Relaxed structures: WS2

Superlattices of WS2 and TaS2 were built with (0001) interfaces. Each has n planes of W and then n of Ta, and n was varied. Each stands free: its atoms and lattice relaxed, so the two kinds of layer share one in-plane lattice. The two pure crystals are given unstrained, in the same structure.

WS2 (R3m), relaxed in HSE06+D3(BJ) (our DFT code):
{"group": "R3m", "cell": {"a": 3.124, "c": 17.818}, "sites": [["S", "3a", 0, 0, 0.5785], ["S", "3a", 0, 0, 0.7535], ["W", "3a", 0, 0, 0.9993]]}

WS2 (R3m), relaxed in LDA (SIESTA):
{"group": "R3m", "cell": {"a": 3.135, "c": 17.782}, "sites": [["S", "3a", 0, 0, 0.2459], ["S", "3a", 0, 0, 0.4221], ["W", "3a", 0, 0, 0.0007]]}

TaWS4 (R3m), 1 + 1 superlattice, relaxed in r2SCAN+D3(BJ) (our DFT code):
{"group": "R3m", "cell": {"a": 3.246, "c": 36.57}, "sites": [["S", "3a", 0, 0, 0.1252], ["S", "3a", 0, 0, 0.209], ["S", "3a", 0, 0, 0.6239], ["S", "3a", 0, 0, 0.71], ["Ta", "3a", 0, 0, 0.0002], ["W", "3a", 0, 0, 0.5004]]}

TaWS4 (R3m), 1 + 1 superlattice, relaxed in rVV10 (our DFT code):
{"group": "R3m", "cell": {"a": 3.291, "c": 36.769}, "sites": [["S", "3a", 0, 0, 0.2896], ["S", "3a", 0, 0, 0.3765], ["S", "3a", 0, 0, 0.7906], ["S", "3a", 0, 0, 0.8752], ["Ta", "3a", 0, 0, 0.9998], ["W", "3a", 0, 0, 0.4996]]}

TaWS4 (R3m), 1 + 1 superlattice, relaxed in HSE06+D3(BJ) (our DFT code):
{"group": "R3m", "cell": {"a": 3.201, "c": 35.131}, "sites": [["S", "3a", 0, 0, 0.2883], ["S", "3a", 0, 0, 0.3779], ["S", "3a", 0, 0, 0.7893], ["S", "3a", 0, 0, 0.8764], ["Ta", "3a", 0, 0, 0.9998], ["W", "3a", 0, 0, 0.4995]]}

TaWS4 (R3m), 1 + 1 superlattice, relaxed in LDA (SIESTA):
{"group": "R3m", "cell": {"a": 3.2, "c": 34.886}, "sites": [["S", "3a", 0, 0, 0.123], ["S", "3a", 0, 0, 0.2113], ["S", "3a", 0, 0, 0.6217], ["S", "3a", 0, 0, 0.7121], ["Ta", "3a", 0, 0, 0.0002], ["W", "3a", 0, 0, 0.5004]]}

TaWS4 (R3m), 2 + 2 superlattice, relaxed in r2SCAN+D3(BJ) (our DFT code):
{"group": "R3m", "cell": {"a": 3.245, "c": 73.321}, "sites": [["S", "3a", 0, 0, 0.1454], ["S", "3a", 0, 0, 0.1872], ["S", "3a", 0, 0, 0.3957], ["S", "3a", 0, 0, 0.4375], ["S", "3a", 0, 0, 0.6453], ["S", "3a", 0, 0, 0.6882], ["S", "3a", 0, 0, 0.8948], ["S", "3a", 0, 0, 0.9378], ["Ta", "3a", 0, 0, 0.0001], ["Ta", "3a", 0, 0, 0.2497], ["W", "3a", 0, 0, 0.4996], ["W", "3a", 0, 0, 0.7499]]}

TaWS4 (R3m), 2 + 2 superlattice, relaxed in rVV10 (our DFT code):
{"group": "R3m", "cell": {"a": 3.29, "c": 73.652}, "sites": [["S", "3a", 0, 0, 0.1451], ["S", "3a", 0, 0, 0.1874], ["S", "3a", 0, 0, 0.3955], ["S", "3a", 0, 0, 0.4378], ["S", "3a", 0, 0, 0.645], ["S", "3a", 0, 0, 0.6885], ["S", "3a", 0, 0, 0.8946], ["S", "3a", 0, 0, 0.938], ["Ta", "3a", 0, 0, 0.0001], ["Ta", "3a", 0, 0, 0.2497], ["W", "3a", 0, 0, 0.4996], ["W", "3a", 0, 0, 0.75]]}

TaWS4 (R3m), 2 + 2 superlattice, relaxed in HSE06+D3(BJ) (our DFT code):
{"group": "R3m", "cell": {"a": 3.2, "c": 70.353}, "sites": [["S", "3a", 0, 0, 0.0612], ["S", "3a", 0, 0, 0.106], ["S", "3a", 0, 0, 0.3109], ["S", "3a", 0, 0, 0.3557], ["S", "3a", 0, 0, 0.5617], ["S", "3a", 0, 0, 0.6052], ["S", "3a", 0, 0, 0.812], ["S", "3a", 0, 0, 0.8555], ["Ta", "3a", 0, 0, 0.7502], ["Ta", "3a", 0, 0, 0.9999], ["W", "3a", 0, 0, 0.2501], ["W", "3a", 0, 0, 0.5004]]}

TaWS4 (R3m), 2 + 2 superlattice, relaxed in LDA (SIESTA):
{"group": "R3m", "cell": {"a": 3.199, "c": 69.89}, "sites": [["S", "3a", 0, 0, 0.0611], ["S", "3a", 0, 0, 0.1062], ["S", "3a", 0, 0, 0.3107], ["S", "3a", 0, 0, 0.3558], ["S", "3a", 0, 0, 0.5615], ["S", "3a", 0, 0, 0.6056], ["S", "3a", 0, 0, 0.8115], ["S", "3a", 0, 0, 0.8556], ["Ta", "3a", 0, 0, 0.7503], ["Ta", "3a", 0, 0, 0.9999], ["W", "3a", 0, 0, 0.2502], ["W", "3a", 0, 0, 0.5002]]}

TaS2 (R3m), relaxed in rVV10 (our DFT code):
{"group": "R3m", "cell": {"a": 3.362, "c": 18.397}, "sites": [["S", "3a", 0, 0, 0.2484], ["S", "3a", 0, 0, 0.4197], ["Ta", "3a", 0, 0, 0.0006]]}

TaS2 (R3m), relaxed in HSE06+D3(BJ) (our DFT code):
{"group": "R3m", "cell": {"a": 3.276, "c": 17.594}, "sites": [["S", "3a", 0, 0, 0.5777], ["S", "3a", 0, 0, 0.7542], ["Ta", "3a", 0, 0, 0.9994]]}

TaS2 (R3m), relaxed in LDA (SIESTA):
{"group": "R3m", "cell": {"a": 3.264, "c": 17.412}, "sites": [["S", "3a", 0, 0, 0.2448], ["S", "3a", 0, 0, 0.4234], ["Ta", "3a", 0, 0, 0.0005]]}
